Relaxed structures: Pt2AgB

In Pt2AgB, every Ag atom was replaced by Li, Cu or Cd. Each began in the structure of Pt2AgB, and the atoms and the lattice relaxed within its symmetry.

Pt2AgB (P-3m1), relaxed in r2SCAN (our DFT code):
{"group": "P-3m1", "cell": {"a": 3.227, "c": 6.419}, "sites": [["Ag", "1a", 0, 0, 0], ["B", "1b", 0, 0, 0.5], ["Pt", "2d", "1/3", "2/3", 0.3311]]}

Pt2AgB (P-3m1), relaxed in mBEEF (VASP):
{"group": "P-3m1", "cell": {"a": 3.228, "c": 6.279}, "sites": [["Ag", "1a", 0, 0, 0], ["B", "1b", 0, 0, 0.5], ["Pt", "2d", "1/3", "2/3", 0.3332]]}

Pt2AgB (P-3m1), relaxed in HSE06 (our DFT code):
{"group": "P-3m1", "cell": {"a": 3.189, "c": 6.55}, "sites": [["Ag", "1a", 0, 0, 0], ["B", "1b", 0, 0, 0.5], ["Pt", "2d", "1/3", "2/3", 0.3328]]}

Pt2AgB (P-3m1), relaxed in HSE12s (our DFT code) (doubtful: it relaxed to a cell whose proportions differ from the given one's by over 8%):
{"group": "P-3m1", "cell": {"a": 3.125, "c": 6.786}, "sites": [["Ag", "1a", 0, 0, 0], ["B", "1b", 0, 0, 0.5], ["Pt", "2d", "1/3", "2/3", 0.332]]}

Pt2AgB (P-3m1), relaxed in LDA (SIESTA):
{"group": "P-3m1", "cell": {"a": 3.125, "c": 6.51}, "sites": [["Ag", "1a", 0, 0, 0], ["B", "1b", 0, 0, 0.5], ["Pt", "2d", "1/3", "2/3", 0.3259]]}

Pt2LiB (P-3m1), unstable to distortion according to a learned potential, relaxed in r2SCAN (our DFT code):
{"group": "P-3m1", "cell": {"a": 3.042, "c": 6.777}, "sites": [["B", "1b", 0, 0, 0.5], ["Li", "1a", 0, 0, 0], ["Pt", "2d", "1/3", "2/3", 0.3173]]}

Pt2LiB (P-3m1), unstable to distortion according to a learned potential, relaxed in mBEEF (VASP):
{"group": "P-3m1", "cell": {"a": 2.989, "c": 6.736}, "sites": [["B", "1b", 0, 0, 0.5], ["Li", "1a", 0, 0, 0], ["Pt", "2d", "1/3", "2/3", 0.3144]]}

Pt2LiB (P-3m1), unstable to distortion according to a learned potential, relaxed in HSE06 (our DFT code):
{"group": "P-3m1", "cell": {"a": 3.042, "c": 6.743}, "sites": [["B", "1b", 0, 0, 0.5], ["Li", "1a", 0, 0, 0], ["Pt", "2d", "1/3", "2/3", 0.3188]]}

Pt2LiB (P-3m1), unstable to distortion according to a learned potential, relaxed in HSE12s (our DFT code):
{"group": "P-3m1", "cell": {"a": 3.044, "c": 6.721}, "sites": [["B", "1b", 0, 0, 0.5], ["Li", "1a", 0, 0, 0], ["Pt", "2d", "1/3", "2/3", 0.3196]]}

Pt2LiB (P-3m1), unstable to distortion according to a learned potential, relaxed in LDA (SIESTA):
{"group": "P-3m1", "cell": {"a": 2.975, "c": 6.729}, "sites": [["B", "1b", 0, 0, 0.5], ["Li", "1a", 0, 0, 0], ["Pt", "2d", "1/3", "2/3", 0.3111]]}

Pt2CuB (P-3m1), relaxed in r2SCAN (our DFT code):
{"group": "P-3m1", "cell": {"a": 3.299, "c": 5.578}, "sites": [["B", "1b", 0, 0, 0.5], ["Cu", "1a", 0, 0, 0], ["Pt", "2d", "1/3", "2/3", 0.3119]]}

Pt2CuB (P-3m1), relaxed in mBEEF (VASP):
{"group": "P-3m1", "cell": {"a": 3.277, "c": 5.52}, "sites": [["B", "1b", 0, 0, 0.5], ["Cu", "1a", 0, 0, 0], ["Pt", "2d", "1/3", "2/3", 0.3139]]}

Pt2CuB (P-3m1), relaxed in HSE06 (our DFT code):
{"group": "P-3m1", "cell": {"a": 3.221, "c": 5.856}, "sites": [["B", "1b", 0, 0, 0.5], ["Cu", "1a", 0, 0, 0], ["Pt", "2d", "1/3", "2/3", 0.3158]]}

Pt2CuB (P-3m1), relaxed in HSE12s (our DFT code) (doubtful: it relaxed to a cell whose proportions differ from the given one's by over 8%):
{"group": "P-3m1", "cell": {"a": 3.183, "c": 5.993}, "sites": [["B", "1b", 0, 0, 0.5], ["Cu", "1a", 0, 0, 0], ["Pt", "2d", "1/3", "2/3", 0.3168]]}

Pt2CuB (P-3m1), relaxed in LDA (SIESTA):
{"group": "P-3m1", "cell": {"a": 3.165, "c": 5.809}, "sites": [["B", "1b", 0, 0, 0.5], ["Cu", "1a", 0, 0, 0], ["Pt", "2d", "1/3", "2/3", 0.3088]]}

Pt2CdB (P-3m1), relaxed in r2SCAN (our DFT code) (doubtful: it relaxed to a cell whose proportions differ from the given one's by over 8%):
{"group": "P-3m1", "cell": {"a": 3.214, "c": 6.679}, "sites": [["B", "1b", 0, 0, 0.5], ["Cd", "1a", 0, 0, 0], ["Pt", "2d", "1/3", "2/3", 0.3307]]}

Pt2CdB (P-3m1), relaxed in mBEEF (VASP) (doubtful: it relaxed to a cell whose proportions differ from the given one's by over 8%):
{"group": "P-3m1", "cell": {"a": 3.252, "c": 6.444}, "sites": [["B", "1b", 0, 0, 0.5], ["Cd", "1a", 0, 0, 0], ["Pt", "2d", "1/3", "2/3", 0.3354]]}

Pt2CdB (P-3m1), relaxed in HSE06 (our DFT code):
{"group": "P-3m1", "cell": {"a": 3.083, "c": 7.102}, "sites": [["B", "1b", 0, 0, 0.5], ["Cd", "1a", 0, 0, 0], ["Pt", "2d", "1/3", "2/3", 0.327]]}

Pt2CdB (P-3m1), relaxed in HSE12s (our DFT code):
{"group": "P-3m1", "cell": {"a": 3.084, "c": 7.083}, "sites": [["B", "1b", 0, 0, 0.5], ["Cd", "1a", 0, 0, 0], ["Pt", "2d", "1/3", "2/3", 0.328]]}

Pt2CdB (P-3m1), relaxed in LDA (SIESTA):
{"group": "P-3m1", "cell": {"a": 3.026, "c": 7.037}, "sites": [["B", "1b", 0, 0, 0.5], ["Cd", "1a", 0, 0, 0], ["Pt", "2d", "1/3", "2/3", 0.3198]]}

Pt2CuB (P-3m1), held on the lattice of Pt2AgB, relaxed in PBEsol (our DFT code):
{"group": "P-3m1", "cell": {"a": 3.194, "c": 6.395}, "sites": [["B", "1b", 0, 0, 0.5], ["Cu", "1a", 0, 0, 0], ["Pt", "2d", "1/3", "2/3", 0.3183]]}

Pt2CuB (P-3m1), held on the lattice of Pt2AgB, relaxed in r2SCAN (our DFT code):
{"group": "P-3m1", "cell": {"a": 3.227, "c": 6.419}, "sites": [["B", "1b", 0, 0, 0.5], ["Cu", "1a", 0, 0, 0], ["Pt", "2d", "1/3", "2/3", 0.3204]]}

Pt2CuB (P-3m1), held on the lattice of Pt2AgB, relaxed in mBEEF (VASP):
{"group": "P-3m1", "cell": {"a": 3.228, "c": 6.28}, "sites": [["B", "1b", 0, 0, 0.5], ["Cu", "1a", 0, 0, 0], ["Pt", "2d", "1/3", "2/3", 0.3231]]}

Pt2CuB (P-3m1), held on the lattice of Pt2AgB, relaxed in HSE06 (our DFT code):
{"group": "P-3m1", "cell": {"a": 3.189, "c": 6.551}, "sites": [["B", "1b", 0, 0, 0.5], ["Cu", "1a", 0, 0, 0], ["Pt", "2d", "1/3", "2/3", 0.3246]]}

Pt2CuB (P-3m1), held on the lattice of Pt2AgB, relaxed in HSE12s (our DFT code) (doubtful: it relaxed to a cell whose proportions differ from the given one's by over 8%):
{"group": "P-3m1", "cell": {"a": 3.125, "c": 6.785}, "sites": [["B", "1b", 0, 0, 0.5], ["Cu", "1a", 0, 0, 0], ["Pt", "2d", "1/3", "2/3", 0.3248]]}

Pt2CuB (P-3m1), held on the lattice of Pt2AgB, relaxed in LDA (SIESTA):
{"group": "P-3m1", "cell": {"a": 3.123, "c": 6.517}, "sites": [["B", "1b", 0, 0, 0.5], ["Cu", "1a", 0, 0, 0], ["Pt", "2d", "1/3", "2/3", 0.3143]]}
